Relaxed structures: Cd3SeTe2

In Cd3SeTe2, every Cd atom was replaced by Mg, Mn, Zn or Hg. Each began in the structure of Cd3SeTe2, and the atoms and the lattice relaxed within its symmetry.

Cd3SeTe2 (P-3m1), unstable to distortion according to a learned potential, relaxed in PBEsol (VASP):
{"group": "P-3m1", "cell": {"a": 4.139, "c": 10.312}, "sites": [["Cd", "1b", 0, 0, 0.5], ["Cd", "2d", "1/3", "2/3", 0.8484], ["Se", "1a", 0, 0, 0], ["Te", "2d", "1/3", "2/3", 0.3272]]}

Zn3SeTe2 (P-3m1), unstable to distortion according to a learned potential, relaxed in PBEsol (VASP):
{"group": "P-3m1", "cell": {"a": 3.886, "c": 9.743}, "sites": [["Se", "1a", 0, 0, 0], ["Te", "2d", "1/3", "2/3", 0.3276], ["Zn", "1b", 0, 0, 0.5], ["Zn", "2d", "1/3", "2/3", 0.8506]]}

Hg3SeTe2 (P-3m1), unstable to distortion according to a learned potential, relaxed in PBEsol (VASP):
{"group": "P-3m1", "cell": {"a": 4.171, "c": 10.234}, "sites": [["Hg", "1b", 0, 0, 0.5], ["Hg", "2d", "1/3", "2/3", 0.8466], ["Se", "1a", 0, 0, 0], ["Te", "2d", "1/3", "2/3", 0.3286]]}

Hg3SeTe2 (P-3m1), held on the lattice of Cd3SeTe2, relaxed in PBEsol (VASP):
{"group": "P-3m1", "cell": {"a": 4.139, "c": 10.313}, "sites": [["Hg", "1b", 0, 0, 0.5], ["Hg", "2d", "1/3", "2/3", 0.8466], ["Se", "1a", 0, 0, 0], ["Te", "2d", "1/3", "2/3", 0.3286]]}
